Triclinic Sr4Au4InAg3 from first principles

This crystal was built from SrAuAg (C2/m) by replacing 25% of the Ag by In in an ordered pattern.

How was it computed?
Structure relaxed by PBEsol in a DFT program. Relaxed separately: the machine-learned potential PET-OMAD-S and r2SCAN.

Computing times, on virtual CPUs of a shared AMD EPYC server
Method | k-points | One run
PBEsol | 5×5×4 | 3.8 min on 1 CPU
r2SCAN | 5×5×4 | 2.1 min on 2 CPUs
PET-OMAD-S | n/a | under 1 s on 1 CPU
One run is the wall time to compute the 12-atom cell from scratch, at fixed geometry with those k-points, plus any analysis of its bands, orbitals and charges, which differs between methods.

The density of states is a broadened average over interpolated bands, and can be 20% or more from the value at the Fermi level itself.

What does the calculation predict?
Property | PBEsol | PET-OMAD-S | r2SCAN
Formation energy (eV/atom) | −0.526 | −0.513 | −0.594
Volume per atom (Å³) | 24.54 | 24.52 | 25.45
Bulk modulus (GPa) | 59 | 54 | 55
Density of states within 0.4 eV of E_F (states/eV per atom) | 0.46 | n/a | 0.44
Shear modulus (GPa) | 19 | 18 | 18
Debye temperature from elasticity (K) | 169 | 162 | 167

It has no band gap in PBEsol.

What is known of its stability?
At 0 K, PBEsol finds no imaginary vibration at the zone centre. Its PBEsol energy of mixing from SrAuAg and SrAuIn in the C2/m structure is +10 meV/atom.

Where are the atoms?
data_Sr4Au4InAg3
_symmetry_space_group_name_H-M 'P1'
_symmetry_Int_Tables_number 1
_cell_length_a 5.954
_cell_length_b 6.171
_cell_length_c 8.939
_cell_angle_alpha 70.28
_cell_angle_beta 72.31
_cell_angle_gamma 85.31
loop_
_atom_site_label
_atom_site_fract_x
_atom_site_fract_y
_atom_site_fract_z
Sr1 0.9103 0.8174 0.8853
Sr2 0.4345 0.3306 0.3616
Sr3 0.0796 0.1664 0.1307
Sr4 0.5756 0.6876 0.6231
In1 0.0533 0.3745 0.7132
Ag1 0.5522 0.8821 0.2195
Ag2 0.9436 0.6188 0.285
Ag3 0.4452 0.1276 0.7805
Au1 0.357 0.687 0.0203
Au2 0.8688 0.1851 0.5251
Au3 0.6438 0.3141 0.9739
Au4 0.136 0.8088 0.4818